Cubic Eu3Ni4Al4 from first principles

The starting structure is that of Eu3Ni4Ga4 (I-43m), with Ga replaced by Al.

Method
VASP relaxed the atoms and the lattice in PBE+U, with PBE PAW potentials (Al, Ni_pv, Eu), a 520 eV cutoff, Gaussian smearing of 0.1 eV, U = 6 eV on Eu f and 5×5×5 k-points along the computed cell's own vectors. The spins are collinear and spin–orbit coupling is left out, so no moment has an orbital part. An atom's moment is the part within a sphere round it, so the atoms' moments needn't add up to the cell's. In a test, a search of spin orders like the one below ended with antiparallel spins for three in four known antiferromagnets, and with parallel ones for seven in eight ferromagnets.

Computing times, on virtual CPUs of a shared Intel Xeon server
Method | k-points | Work | Runs | Total CPU time
PBE+U (VASP) | 5×5×5 | 1 cell of 11 atoms, relaxed | 5 | 21 h
A total includes any relaxation, mostly from another method's geometry, and further runs for band edges, spin states, other properties or references, whose cells and meshes can differ.

The PBE+U formation energy is against the pure elements, each relaxed by the same method, and has no fitted corrections. In a test on known compounds, such values lay typically 0.05 eV per atom from measured enthalpies, and over 0.18 in one case of ten. It doesn't show whether the crystal is stable against other compounds.

Results
Net spin moment of the 11-atom cell: PBE+U gives 21.32 μB
Formation energy: PBE+U gives −0.370 eV/atom
Volume: PBE+U gives 19.45 Å³ per atom

In PBE+U the state given has parallel spins, and no gap or one of under 0.1 eV. Its spins started with sizes of 1.5 μB on Ni and 7 μB on Eu. The crystal was first relaxed from a start with the spin of Eu opposed to those of the 3d metals, and two other patterns of signs were then tried at that geometry. The first state is the one given. The nearest other had antiparallel spins that cancel, and lay 9 meV per atom of Eu above it. So small a difference leaves the true order open. The relaxation kept the symmetry of the atoms and their starting spins. Any distortions of under 0.02 Å were then averaged out.

Structure
The crystal is cubic (I-43m). Its 11-atom cell in extended XYZ format, in Å:
11
Lattice="-3.7677 3.7677 3.7677 3.7677 -3.7677 3.7677 3.7677 3.7677 -3.7677" pbc="T T T"
Al 2.299 2.299 -2.299
Al 1.469 1.469 1.469
Al 2.299 -2.299 2.299
Al -2.299 2.299 2.299
Ni 0.913 0.913 -0.913
Ni 2.854 2.854 2.854
Ni -0.913 0.913 0.913
Ni 0.913 -0.913 0.913
Eu 0 3.768 0
Eu 3.768 0 0
Eu 0 0 3.768

Spin moments in μB, in the same order of atoms:
PBE+U: 0.00 0.00 0.00 0.00 −0.05 −0.05 −0.05 −0.05 6.73 6.73 6.73